Relaxed structures: Ga4AsSb3

One point defect at a time was put into Ga4AsSb3: Ga vacancy (site 4 of 6); As vacancy (site 1 of 2). The perfect cell has 32 atoms. Its lattice was held, and the atoms relaxed.

Ga4AsSb3 (Cm), relaxed in r2SCAN:
{"group": "Cm", "cell": {"a": 14.753, "b": 8.515, "c": 7.358, "beta": 109.55}, "sites": [["As", "2a", 0.1851, 0, 0.1193], ["As", "2a", 0.4397, 0.5, 0.6283], ["Ga", "2a", 0.0004, 0.5, 0.0072], ["Ga", "2a", 0.004, 0, 0.987], ["Ga", "2a", 0.2459, 0, 0.4783], ["Ga", "2a", 0.259, 0.5, 0.5117], ["Ga", "4b", 0.2476, 0.238, 0.0034], ["Ga", "4b", 0.4979, 0.2601, 0.5054], ["Sb", "2a", 0.1899, 0.5, 0.1287], ["Sb", "2a", 0.4357, 0, 0.6236], ["Sb", "4b", 0.1876, 0.2464, 0.6238], ["Sb", "4b", 0.4372, 0.254, 0.1254]]}

Ga4AsSb3 (Cm), relaxed in r2SCAN+D3(BJ)-ATM:
{"group": "Cm", "cell": {"a": 14.692, "b": 8.479, "c": 7.327, "beta": 109.55}, "sites": [["As", "2a", 0.185, 0, 0.1193], ["As", "2a", 0.4397, 0.5, 0.6283], ["Ga", "2a", 0.0004, 0.5, 0.0071], ["Ga", "2a", 0.004, 0, 0.9869], ["Ga", "2a", 0.2458, 0, 0.4781], ["Ga", "2a", 0.2591, 0.5, 0.512], ["Ga", "4b", 0.2476, 0.238, 0.0035], ["Ga", "4b", 0.4979, 0.2602, 0.5054], ["Sb", "2a", 0.1899, 0.5, 0.1288], ["Sb", "2a", 0.4357, 0, 0.6235], ["Sb", "4b", 0.1876, 0.2464, 0.6238], ["Sb", "4b", 0.4372, 0.2541, 0.1254]]}

A neutral Ga vacancy (site 4 of 6) in Ga4AsSb3 (Cm), 32-atom cell, relaxed in r2SCAN:
31
Lattice="0 -8.515 0 -4.9163 4.2575 -6.9327 9.8367 -4.2575 -6.9357" pbc="T T T"
Sb 3.726 -6.429 -13.012
Ga 3.629 -6.479 -10.37
Ga 3.643 -2.038 -10.347
Ga 0.07 -0.02 -10.315
Sb 6.176 -2.114 -9.571
Sb 6.155 -6.449 -9.532
Sb 2.404 -4.25 -9.527
As 2.457 0.007 -9.495
Sb -1.219 2.171 -9.513
Ga 2.525 -8.451 -6.974
Ga -1.331 -2.218 -7.01
Ga 6.143 -10.527 -6.935
Ga 6.089 -6.487 -6.898
Ga 2.422 -4.285 -6.86
Ga -1.188 -6.282 -6.821
As 4.896 -8.53 -6.104
Sb 8.595 -6.379 -6.068
As -2.477 -4.261 -6.121
Sb 4.949 -4.221 -6.054
Sb 1.205 -2.085 -6.083
Sb -2.427 0.001 -6.021
Sb 1.32 -6.389 -5.739
Ga 4.838 -8.451 -3.611
Ga -2.369 -4.27 -3.621
Ga 1.108 -2.026 -3.382
Ga -2.289 -0.049 -3.341
Sb 3.427 -6.355 -2.791
Sb 0.137 -4.422 -2.711
As 0.072 0.087 -2.621
Ga 0.085 -0.044 -0.162
Ga 0.017 -4.262 -0.051

A neutral Ga vacancy (site 4 of 6) in Ga4AsSb3 (Cm), 32-atom cell, relaxed in PBEsol:
31
Lattice="0 -8.4993 0 -4.8981 4.2496 -6.9121 9.8112 -4.2496 -6.9228" pbc="T T T"
Sb 3.728 -6.422 -12.983
Ga 3.622 -6.466 -10.345
Ga 3.637 -2.034 -10.324
Ga 0.058 -0.033 -10.285
Sb 6.169 -2.11 -9.553
Sb 6.157 -6.436 -9.515
Sb 2.392 -4.241 -9.498
As 2.446 0.005 -9.47
Sb -1.214 2.17 -9.49
Ga 2.506 -8.419 -6.952
Ga -1.319 -2.213 -6.995
Ga 6.127 -10.504 -6.919
Ga 6.072 -6.473 -6.884
Ga -1.173 -6.269 -6.806
Ga 2.398 -4.307 -6.834
As 4.875 -8.509 -6.087
Sb 8.581 -6.369 -6.067
As -2.461 -4.253 -6.102
Sb 1.209 -2.085 -6.065
Sb 4.929 -4.214 -6.042
Sb -2.412 0.003 -6.003
Sb 1.304 -6.391 -5.646
Ga 4.807 -8.414 -3.598
Ga -2.335 -4.266 -3.607
Ga 1.091 -2.023 -3.366
Ga -2.258 -0.043 -3.326
Sb 3.339 -6.333 -2.794
Sb 0.195 -4.47 -2.731
As 0.121 0.145 -2.641
Ga 0.091 -0.044 -0.178
Ga 0.021 -4.258 -0.072

A neutral Ga vacancy (site 4 of 6) in Ga4AsSb3 (Cm), 32-atom cell, relaxed in r2SCAN+D3(BJ)-ATM:
31
Lattice="0 -8.4791 0 -4.8958 4.2395 -6.9037 9.7958 -4.2395 -6.9068" pbc="T T T"
Sb 3.714 -6.404 -12.957
Ga 3.611 -6.451 -10.327
Ga 3.627 -2.028 -10.303
Ga 0.065 -0.021 -10.272
Sb 6.131 -6.422 -9.493
Sb 2.389 -4.231 -9.486
Sb 6.152 -2.104 -9.533
As 2.443 0.006 -9.455
Sb -1.214 2.163 -9.47
Ga -1.329 -2.209 -6.987
Ga 6.12 -10.481 -6.907
Ga 2.512 -8.415 -6.945
Ga 6.063 -6.46 -6.869
Ga -1.178 -6.257 -6.789
Ga 2.409 -4.273 -6.829
As 4.874 -8.494 -6.079
As -2.464 -4.243 -6.095
Sb 1.197 -2.078 -6.059
Sb 8.561 -6.352 -6.044
Sb 4.928 -4.202 -6.03
Sb -2.415 0.001 -5.995
Sb 1.317 -6.369 -5.694
Ga 4.812 -8.411 -3.597
Ga -2.352 -4.252 -3.605
Ga 1.099 -2.018 -3.366
Ga -2.274 -0.047 -3.325
Sb 3.386 -6.325 -2.79
Sb 0.151 -4.417 -2.703
As 0.083 0.101 -2.616
Ga 0.088 -0.045 -0.165
Ga 0.017 -4.243 -0.054

A neutral As vacancy (site 1 of 2) in Ga4AsSb3 (Cm), 32-atom cell, relaxed in r2SCAN:
31
Lattice="0 -8.515 0 -4.9163 4.2575 -6.9327 9.8367 -4.2575 -6.9357" pbc="T T T"
Ga 7.346 -4.258 -10.351
Ga 3.707 -6.498 -10.33
Ga 3.707 -2.017 -10.33
Ga 0.066 0 -10.195
Sb 6.269 -6.591 -9.685
Sb 6.269 -1.924 -9.685
Sb 2.504 -4.258 -9.53
As 2.483 0 -9.495
Sb -1.192 -2.222 -9.297
Sb -1.192 2.222 -9.297
Ga 9.361 -4.258 -7.283
Ga 6.068 -10.503 -6.993
Ga 2.545 -8.515 -7.009
Ga 6.068 -6.527 -6.993
Ga 2.467 -4.258 -6.861
Ga -1.352 -6.097 -6.553
Ga -1.352 -2.418 -6.553
Sb 8.56 -10.617 -6.057
As 4.881 -8.515 -6.066
Sb 8.56 -6.413 -6.057
Sb -2.421 0 -6.059
Sb 1.25 -6.42 -6.008
Sb 4.959 -4.258 -6.027
Sb 1.25 -2.095 -6.008
Ga -2.177 -4.258 -4.396
Ga 4.936 -8.515 -3.547
Ga 1.289 -6.449 -3.37
Ga 1.289 -2.066 -3.37
Sb -0.034 -4.258 -2.703
As -0.003 0 -2.708
Ga 0.012 -4.258 -0.04

A neutral As vacancy (site 1 of 2) in Ga4AsSb3 (Cm), 32-atom cell, relaxed in PBEsol:
31
Lattice="0 -8.4993 0 -4.8981 4.2496 -6.9121 9.8112 -4.2496 -6.9228" pbc="T T T"
Ga 3.711 -6.487 -10.297
Ga 7.331 -4.25 -10.335
Ga 3.711 -2.013 -10.297
Ga 0.068 0 -10.166
Sb 6.275 -6.6 -9.672
Sb 6.275 -1.899 -9.672
Sb 2.506 -4.25 -9.503
As 2.48 0 -9.472
Sb -1.183 -2.219 -9.251
Sb -1.183 2.219 -9.251
Ga 9.355 -4.25 -7.266
Ga 6.057 -10.483 -6.982
Ga 2.534 -8.499 -6.993
Ga 6.057 -6.516 -6.982
Ga 2.458 -4.25 -6.84
Ga -1.374 -6.034 -6.517
Ga -1.374 -2.465 -6.517
As 4.864 -8.499 -6.051
Sb -2.378 0 -6.062
Sb 8.541 -10.595 -6.04
Sb 1.232 -6.41 -5.996
Sb 8.541 -6.403 -6.04
Sb 4.949 -4.25 -6.014
Sb 1.232 -2.09 -5.996
Ga -2.174 -4.25 -4.437
Ga 4.92 -8.499 -3.539
Ga 1.289 -6.431 -3.362
Ga 1.289 -2.069 -3.362
Sb -0.06 -4.25 -2.701
As 0.001 0 -2.714
Ga 0.025 -4.25 -0.034

A neutral As vacancy (site 1 of 2) in Ga4AsSb3 (Cm), 32-atom cell, relaxed in r2SCAN+D3(BJ)-ATM:
31
Lattice="0 -8.4791 0 -4.8958 4.2395 -6.9037 9.7958 -4.2395 -6.9068" pbc="T T T"
Ga 3.693 -6.471 -10.285
Ga 7.317 -4.24 -10.307
Ga 3.693 -2.008 -10.285
Ga 0.064 0 -10.15
Sb 6.247 -6.57 -9.648
Sb 6.247 -1.909 -9.648
Sb 2.495 -4.24 -9.49
As 2.471 0 -9.455
Sb -1.188 -2.214 -9.251
Sb -1.188 2.214 -9.251
Ga 9.339 -4.24 -7.246
Ga 6.046 -10.458 -6.964
Ga 2.53 -8.479 -6.98
Ga 6.046 -6.5 -6.964
Ga 2.455 -4.24 -6.831
Ga -1.358 -6.056 -6.518
Ga -1.358 -2.424 -6.518
Sb 8.528 -10.572 -6.03
As 4.858 -8.479 -6.04
Sb 1.238 -6.393 -5.984
Sb 8.528 -6.386 -6.03
Sb 4.939 -4.24 -6
Sb 1.238 -2.086 -5.984
Sb -2.404 0 -6.039
Ga -2.168 -4.24 -4.404
Ga 4.916 -8.479 -3.533
Ga 1.284 -6.421 -3.356
Ga 1.284 -2.058 -3.356
Sb -0.043 -4.24 -2.698
As -0.001 0 -2.697
Ga 0.015 -4.24 -0.042
